Relaxed structures: GeSiO4

In GeSiO4, every Ge atom was replaced by Ti or Sn. Each began in the structure of GeSiO4, and the atoms and the lattice relaxed within its symmetry.

TiSiO4 (C2221), held on the lattice of GeSiO4, relaxed in PBEsol (VASP):
{"group": "C222_1", "cell": {"a": 7.076, "b": 7.08, "c": 7.014}, "sites": [["O", "8c", 0.0294, 0.2974, 0.0593], ["O", "8c", 0.1857, 0.0385, 0.2899], ["Si", "4b", 0, 0.1686, 0.25], ["Ti", "4a", 0.1727, 0.5, 0]]}
